Relaxed structures: Au2Ga5

Films of Au2Ga5 with (001) faces were cut to different thicknesses. Each has the bulk's composition, and bare surfaces. Indices refer to the conventional cell of the ordered crystal (C2/c). The in-plane lattice was held at the bulk's, and all atoms relaxed.

Au2Ga5 (C2/c), relaxed in r2SCAN:
{"group": "C2/c", "cell": {"a": 14.807, "b": 6.881, "c": 5.198, "beta": 109.99}, "sites": [["Au", "8f", 0.1223, 0.2401, 0.6182], ["Ga", "4e", 0, 0.0016, 0.25], ["Ga", "8f", 0.0817, 0.3865, 0.0665], ["Ga", "8f", 0.2077, 0.1084, 0.2265]]}

The (001) surface of Au2Ga5 (C2/c), 4.9 Å film, relaxed in PBEsol:
14
Lattice="6.8857 0 0 -3.4429 7.388 0 0 0 17.2544" pbc="T T F"
Ga -0.591 7.266 7.083
Ga 0.078 1.326 7.206
Ga -2.617 5.628 7.264
Au 1.899 6.647 7.305
Ga 0.624 4.376 7.399
Au 5.186 3.264 7.749
Ga 2.554 2.588 7.874
Ga 4.332 1.051 9.38
Au 1.7 0.375 9.505
Au 1.544 4.38 9.95
Ga 2.819 6.651 9.856
Ga -0.078 2.313 10.048
Ga -0.825 5.399 9.99
Ga 4.034 3.761 10.171

The (001) surface of Au2Ga5 (C2/c), 4.9 Å film, relaxed in r2SCAN:
14
Lattice="6.8863 0 0 -3.4431 7.4202 0 0 0 17.2544" pbc="T T F"
Ga 0.024 1.408 7.24
Ga -2.414 5.779 7.183
Au 2.07 6.633 7.161
Ga -0.383 7.354 7.162
Ga 0.832 4.371 7.451
Ga 2.668 2.499 7.685
Au -1.592 3.43 7.763
Au 1.592 0.225 9.492
Ga 4.218 1.155 9.57
Ga 2.611 6.704 9.803
Ga -0.024 2.246 10.015
Ga 3.826 3.72 10.092
Au 1.373 4.442 10.094
Ga -1.029 5.296 10.071

The (001) surface of Au2Ga5 (C2/c), 7.4 Å film, relaxed in PBEsol:
21
Lattice="6.8857 0 0 -3.4429 7.388 0 0 0 19.7086" pbc="T T F"
Ga -0.755 6.731 7.065
Ga 4.02 5.291 7.229
Ga -0.014 1.109 7.252
Ga 0.64 4.089 7.43
Au 1.767 6.42 7.367
Ga 2.594 2.604 8.103
Au 5.179 3.178 8.089
Ga 4.282 0.821 9.116
Au 1.71 0.28 9.459
Ga -0.59 5.393 9.845
Ga 0.082 2.274 9.854
Ga 2.853 6.543 9.864
Au 1.71 4.269 10.25
Ga 4.282 3.728 10.593
Au 5.179 1.371 11.62
Ga 2.594 1.944 11.605
Ga 0.64 0.46 12.279
Au -1.676 5.517 12.342
Ga -0.014 3.439 12.457
Ga 0.577 6.646 12.48
Ga 2.688 5.205 12.643

The (001) surface of Au2Ga5 (C2/c), 7.4 Å film, relaxed in r2SCAN:
21
Lattice="6.8863 0 0 -3.4431 7.4202 0 0 0 19.7086" pbc="T T F"
Ga -0.7 6.597 7.017
Ga 4.021 5.307 7.071
Ga -0.093 1.231 7.233
Au 1.826 6.485 7.296
Ga 0.688 4.124 7.507
Ga 2.603 2.649 8.147
Au 5.161 3.267 8.141
Ga 4.257 0.81 9.025
Au 1.694 0.262 9.336
Ga 2.811 6.58 9.83
Ga 0.1 2.284 9.854
Ga -0.632 5.408 9.879
Au 1.694 4.307 10.373
Ga 4.257 3.758 10.684
Au 5.161 1.301 11.567
Ga 2.603 1.92 11.561
Ga 0.688 0.445 12.201
Au -1.617 5.503 12.413
Ga -0.093 3.337 12.476
Ga 0.578 6.681 12.637
Ga 2.743 5.391 12.691

The (001) surface of Au2Ga5 (C2/c), 9.8 Å film, relaxed in PBEsol:
28
Lattice="6.8857 0 0 -3.4429 7.388 0 0 0 22.1629" pbc="T T F"
Ga -0.729 6.905 7.051
Ga -0.058 1.342 7.229
Ga 4.036 5.526 7.251
Au 1.771 6.617 7.318
Ga 0.631 4.32 7.601
Au 5.155 3.418 8.233
Ga 2.563 2.849 8.297
Ga 4.341 0.99 9.076
Au 1.725 0.425 9.374
Ga 2.865 6.625 9.815
Ga 0.032 2.322 9.873
Ga -0.882 5.46 9.97
Au 1.519 4.515 10.396
Ga 4.005 3.867 10.672
Ga 2.881 1.591 11.491
Au 5.367 0.944 11.767
Ga -2.56 7.386 12.193
Ga -0.032 3.137 12.29
Ga 0.578 6.222 12.347
Au -1.725 5.033 12.789
Ga 2.545 4.469 13.087
Au 1.731 2.04 13.93
Ga 4.323 2.609 13.866
Ga 6.255 1.138 14.562
Au 1.672 6.229 14.845
Ga 0.058 4.116 14.934
Ga -0.593 7.32 14.912
Ga -2.714 5.942 15.112

The (001) surface of Au2Ga5 (C2/c), 9.8 Å film, relaxed in r2SCAN:
28
Lattice="6.8863 0 0 -3.4431 7.4202 0 0 0 22.1629" pbc="T T F"
Ga -0.727 6.845 7.036
Ga 4.017 5.528 7.112
Ga -0.103 1.396 7.225
Au 1.781 6.646 7.264
Ga 0.625 4.339 7.599
Au 5.122 3.464 8.224
Ga 2.548 2.881 8.295
Ga 4.33 1.011 8.997
Au 1.726 0.451 9.32
Ga 2.854 6.701 9.783
Ga 0.007 2.34 9.874
Ga -1.014 5.479 9.993
Au 1.43 4.619 10.346
Ga 3.881 3.931 10.707
Ga 3.005 1.55 11.456
Au 5.456 0.863 11.817
Ga 1.014 0.003 12.17
Ga -0.007 3.142 12.289
Ga 0.59 6.201 12.38
Au -1.726 5.03 12.843
Ga 2.557 4.471 13.166
Au 1.764 2.018 13.938
Ga 4.338 2.601 13.868
Ga 6.261 1.143 14.564
Ga 0.103 4.086 14.938
Au 1.662 6.257 14.899
Ga -2.716 6.057 15.127
Ga -0.574 7.374 15.051

The (001) surface of Au2Ga5 (C2/c), 12.3 Å film, relaxed in PBEsol:
35
Lattice="6.8857 0 0 -3.4429 7.388 0 0 0 24.6172" pbc="T T F"
Ga -0.698 7.382 7.011
Ga 0.078 1.414 7.18
Ga 4.189 5.774 7.43
Au 1.806 6.781 7.368
Ga 0.671 4.526 7.825
Ga 2.569 2.748 7.89
Au 5.153 3.494 8.209
Ga 4.274 1.094 9.171
Au 1.672 0.392 9.526
Ga 0.043 2.373 9.815
Ga 2.755 6.648 9.862
Ga -0.757 5.541 10.115
Au 1.585 4.457 10.551
Ga 4.146 3.946 10.679
Ga 2.659 1.879 11.49
Au 5.223 1.148 11.731
Ga 0.769 0.068 12.15
Ga -0.096 3.184 12.309
Ga 0.769 6.299 12.467
Au -1.663 5.22 12.886
Ga 2.659 4.488 13.128
Ga 4.146 2.422 13.939
Au 1.585 1.91 14.066
Ga 6.128 0.827 14.502
Ga 0.043 3.995 14.802
Ga -0.688 7.108 14.755
Au 1.672 5.975 15.091
Ga 4.274 5.274 15.446
Au 5.153 2.874 16.408
Ga 2.569 3.62 16.727
Ga 0.671 1.842 16.792
Ga 4.189 0.594 17.187
Au -1.637 6.975 17.249
Ga 0.078 4.954 17.437
Ga 2.745 6.374 17.606

The (001) surface of Au2Ga5 (C2/c), 12.3 Å film, relaxed in r2SCAN:
35
Lattice="6.8863 0 0 -3.4431 7.4202 0 0 0 24.6172" pbc="T T F"
Ga 2.809 0.028 6.927
Ga 0.037 1.479 7.141
Au 1.86 6.79 7.328
Ga -2.602 5.837 7.36
Ga 2.617 2.638 7.589
Ga 0.782 4.502 7.858
Au 5.144 3.52 8.198
Ga 4.253 1.128 9.144
Au 1.659 0.392 9.472
Ga 0.068 2.401 9.802
Ga 2.715 6.713 9.834
Ga -0.832 5.547 10.053
Au 1.51 4.552 10.591
Ga 4.052 4.024 10.653
Ga 2.659 1.909 11.443
Au 5.214 1.126 11.739
Ga 0.777 0.083 12.092
Ga -0.146 3.198 12.309
Ga 0.777 6.313 12.525
Au -1.673 5.269 12.878
Ga 2.659 4.487 13.175
Au 1.51 1.844 14.026
Ga 4.052 2.372 13.964
Ga 6.055 0.849 14.564
Ga 0.068 3.995 14.815
Ga -0.728 7.103 14.783
Au 1.659 6.003 15.146
Ga 4.253 5.268 15.474
Au 5.144 2.876 16.419
Ga 0.782 1.894 16.759
Ga 2.617 3.757 17.028
Ga 4.284 0.559 17.257
Au -1.583 7.026 17.29
Ga 0.037 4.917 17.476
Ga 2.809 6.368 17.691
